Co4Cu (Cm)

The starting structure is that of Co (P6_3/mmc), with 1/5 of the Co replaced by Cu in one ordered arrangement.

VASP relaxed the cell in PBEsol, with PBE PAW potentials (Co, Cu), a 500 eV cutoff, Gaussian smearing of 0.1 eV. A copy was also relaxed with the machine-learned potential SevenNet-0.

Computing times, on virtual CPUs of a shared Intel Xeon server
Method | k-points | One run
PBEsol (VASP) | 13×13×3 | 3.8 min on 16 CPUs
SevenNet-0 | n/a | under 1 s on 1 CPU
One run is the wall time to compute the 10-atom cell from scratch, at fixed geometry with those k-points, plus any analysis of its bands, orbitals and charges, which differs between methods.

The density of states is a broadened average over interpolated bands, and can be 20% or more from the value at the Fermi level itself. The spins were started parallel, and another order may lie lower.

The crystal is monoclinic, Cm (No. 8), with a = 9.080 Å, b = 2.470 Å, c = 9.403 Å, β = 92.8°. Its sites are Co 2a (0.837, 0, 0.082), 2a (0.766, 0, 0.715), 2a (0.431, 0, 0.880), 2a (0.366, 0, 0.521), 2a (0.032, 0, 0.681), 2a (0.638, 0, 0.484), 2a (0.566, 0, 0.119), 2a (0.232, 0, 0.281); Cu 2a (0.165, 0, 0.918), 2a (0.966, 0, 0.319).

At 0 K, SevenNet-0 finds no imaginary vibration in a supercell of 40 atoms. In PBEsol it is unstable against its elements.

Property | PBEsol | SevenNet-0
Formation energy (eV/atom) | 0.091 | 0.071
Spin moment per atom (μB) | 1.25 | n/a
Volume per atom (Å³) | 10.53 | 11.14
Bulk modulus (GPa) | n/a | 156
Density of states at E_F (states/eV per atom) | 1.00 | n/a

It has no band gap in PBEsol, and the states at the Fermi level are mainly Co d.

A sample of this composition has been made, with a cell that fits Fm-3m (Bachmaier and Motz, 2014).